Crystal record: Ti3Zn2N (P4132)

The starting structure is a calculated one from the Alexandria database (agm005894143).

We optimised the atoms and lattice with plane-wave r2SCAN in our DFT code, keeping the symmetry. We then ran the hybrid HSE06 (our DFT code) on the result. For comparison we relaxed it with PBEsol (our DFT code) and the machine-learned potential PET-MAD-S 1.6.

Computing times, on virtual CPUs of a shared AMD EPYC server
Method | k-points | One run
r2SCAN (our DFT code) | 5×5×5 | 95 s on 1 CPU
r2SCAN (VASP) | 5×5×5 | not given
PBEsol (our DFT code) | 5×5×5 | 63 s on 1 CPU
r2SCAN (our DFT code, second run) | 5×5×5 | 51 s on 1 CPU
HSE06 (our DFT code) | 5×5×5 | 2 min on 12 CPUs
HISS (our DFT code) | 5×5×5 | 2 min on 12 CPUs
PET-MAD-S 1.6 | n/a | under 1 s on 1 CPU
One run is the wall time to compute the 24-atom cell from scratch, at fixed geometry with those k-points, plus any analysis of its bands, orbitals and charges, which differs between methods.

HSE06 tends to make a metal's bands too wide and its moments too large, so a GGA is often nearer to measurement. The density of states is a broadened average over interpolated bands, and can be 20% or more from the value at the Fermi level itself.

Cubic, P4132 (No. 213), with a = 6.811 Å
N 4a (0.375, 0.375, 0.375)
Ti 12d (0.125, 0.210, 0.460)
Zn 8c (0.072, 0.072, 0.072)

Property | r2SCAN | HSE06 | PBEsol | PET-MAD-S 1.6
Formation energy (eV/atom) | −0.829 | n/a | −0.832 | −0.854
Volume per atom (Å³) | 13.17 | n/a | 12.87 | 13.12
Bulk modulus (GPa) | n/a | n/a | 166 | 156
Density of states within 0.4 eV of E_F (states/eV per atom) | 0.88 | 0.72 | 0.89 | n/a
Shear modulus (GPa) | n/a | n/a | 102 | 101
Debye temperature from elasticity (K) | n/a | n/a | 572 | 569
Highest phonon at Γ (cm⁻¹) | n/a | n/a | 561 | 539

It has no band gap in r2SCAN, and the states at the Fermi level are mainly Ti d. It has none in HSE06 or HISS either.

At 0 K, PBEsol finds no imaginary vibration at the zone centre.